Relaxed structures: Ba2FeTaO6

The amount of N in Ba2FeTaO6 was varied, by putting it in place of one O atom (next to 1 Ta) in cells of 40, 20 and 10 atoms. In each cell the atoms and the lattice relaxed.

Ba2FeTaO6 (P4/mmm), spin-polarized, relaxed in PBE (VASP):
{"group": "P4/mmm", "cell": {"a": 4.028, "c": 8.481}, "sites": [["Ba", "2h", 0.5, 0.5, 0.2271], ["Fe", "1a", 0, 0, 0], ["O", "2e", 0, 0.5, 0.5], ["O", "2f", 0, 0.5, 0], ["O", "2g", 0, 0, 0.2664], ["Ta", "1b", 0, 0, 0.5]]}

N substituting for O (next to 1 Ta) in Ba2FeTaO6 (P4/mmm), 4.17% N, spin-polarized, relaxed in PBE (VASP):
{"group": "P4mm", "cell": {"a": 8.06, "c": 8.477}, "sites": [["Ba", "4d", 0.2461, 0.2461, 0.2282], ["Ba", "4d", 0.2523, 0.2523, 0.7737], ["Fe", "1a", 0, 0, 0.9928], ["Fe", "1b", 0.5, 0.5, 0.0326], ["Fe", "2c", 0, 0.5, 0], ["N", "1b", 0.5, 0.5, 0.2459], ["O", "1a", 0, 0, 0.2684], ["O", "1a", 0, 0, 0.7367], ["O", "1b", 0.5, 0.5, 0.7276], ["O", "2c", 0, 0.5, 0.2673], ["O", "2c", 0, 0.5, 0.7322], ["O", "4e", 0, 0.2497, 0.5012], ["O", "4e", 0, 0.2519, 0.9977], ["O", "4f", 0.2409, 0.5, 0.0027], ["O", "4f", 0.2504, 0.5, 0.4964], ["Ta", "1a", 0, 0, 0.5023], ["Ta", "1b", 0.5, 0.5, 0.4967], ["Ta", "2c", 0, 0.5, 0.4993]]}

N substituting for O (next to 1 Ta) in Ba2FeTaO6 (P4/mmm), 8.33% N, spin-polarized, relaxed in PBE (VASP):
20
Lattice="0 5.7183 0 0 0 -5.7183 -8.4044 0 0" pbc="T T T"
O -0.004 1.473 -4.355
O -0.004 4.245 -4.355
O -4.177 1.427 -4.31
O -4.177 4.291 -4.31
O -6.144 0 -2.882
Ta -4.193 0 -2.882
N -2.062 0 -2.882
Fe -0.236 0 -2.882
Ba -6.515 2.859 -2.882
Ba -1.93 2.859 -2.882
O -4.177 1.427 -1.455
O -4.177 4.291 -1.455
O -0.004 1.473 -1.409
O -0.004 4.245 -1.409
Ba -6.515 0 -0.023
Ba -1.93 0 -0.023
O -6.158 2.859 -0.023
Ta -4.188 2.859 -0.023
O -2.229 2.859 -0.023
Fe -0.005 2.859 -0.023

N substituting for O (next to 1 Ta) in Ba2FeTaO6 (P4/mmm), 16.7% N, spin-polarized, relaxed in PBE (VASP):
10
Lattice="0 2.8592 -2.8592 0 -2.8592 -2.8592 -8.3912 0 0" pbc="T T T"
O -6.093 0 -2.882
Ta -4.176 0 -2.882
N -2.039 0 -2.882
Fe -0.281 0 -2.882
O -4.123 -1.43 -1.453
O -0.022 -1.43 -1.453
O -4.123 1.43 -1.453
O -0.022 1.43 -1.453
Ba -6.558 0 -0.023
Ba -1.932 0 -0.023

N substituting for O (next to 1 Ta) in Ba2FeTaO6 (P4/mmm), 16.7% N, spin-polarized, relaxed in r2SCAN (VASP):
10
Lattice="0 2.8639 -2.8639 0 -2.8639 -2.8639 -8.0552 0 0" pbc="T T T"
O -5.969 0 -2.887
Ta -3.998 0 -2.887
N -1.975 0 -2.887
Fe -0.14 0 -2.887
O -8.05 -1.432 -1.455
O -4.025 -1.432 -1.455
O -8.05 1.432 -1.455
O -4.025 1.432 -1.455
Ba -6.21 0 -0.023
Ba -1.861 0 -0.023
